TaSn2S6 (C2/m)

TaSn2S6 was derived from VSn2S6 (C2/m; itself made from SnS2 by substitution) by replacing V by Ta.

The geometry is from r2SCAN+D3(BJ) (our DFT code, 500 eV cutoff) under symmetry constraints. Values from the hybrid HSE06+D3(BJ) (our DFT code) and rVV10 (our DFT code) follow a separate relaxation.

Computing times, on virtual CPUs of a shared AMD EPYC server
Method | k-points | One run
r2SCAN+D3(BJ) (our DFT code) | 9×9×4 | 1.8 min on 1 CPU
rVV10 (our DFT code) | 9×9×4 | 56 s on 1 CPU
r2SCAN (our DFT code) | 9×9×4 | 96 s on 2 CPUs
MS-PBEl (VASP) | 9×9×4 | not given
HSE06+D3(BJ) (our DFT code) | 9×9×4 | 79 s on 8 CPUs
One run is the wall time to compute the 9-atom cell from scratch, at fixed geometry with those k-points, plus any analysis of its bands, orbitals and charges, which differs between methods.

The formation energy's elemental references include the S8 molecule. HSE06+D3(BJ) (our DFT code): In tests on layered crystals, this functional made a layer's own lattice about 1% too small, and put the layers about 3% too close. HSE06+D3(BJ) tends to make a metal's bands too wide and its moments too large, so a GGA is often nearer to measurement. The density of states is a broadened average over interpolated bands, and can be 20% or more from the value at the Fermi level itself.

Monoclinic, C2/m (No. 12), with a = 13.397 Å, b = 3.552 Å, c = 8.685 Å, β = 103.3°
S 4i (0.3673, 0, 0.478), 4i (0.0268, 0, 0.789), 4i (0.6909, 0, 0.138)
Ta 2c (0, 0, 1/2)
Sn 4i (0.3295, 0, 0.168)

At 0 K, rVV10 finds no imaginary vibration at the zone centre.

Property | r2SCAN+D3(BJ) | HSE06+D3(BJ) | rVV10
Formation energy (eV/atom) | −0.778 | −0.772 | −0.685
Volume per atom (Å³) | 22.34 | 21.02 | 23.04
Bulk modulus (GPa) | 37 | n/a | 37
Density of states at E_F (states/eV per atom) | 0.18 | 0.14 | 0.24
Shear modulus (GPa) | 24 | n/a | 21
Highest phonon at Γ (cm⁻¹) | n/a | n/a | 327

It has no band gap in r2SCAN+D3(BJ), and the states at the Fermi level are mainly Ta d and S p. It has none in HSE06+D3(BJ) either.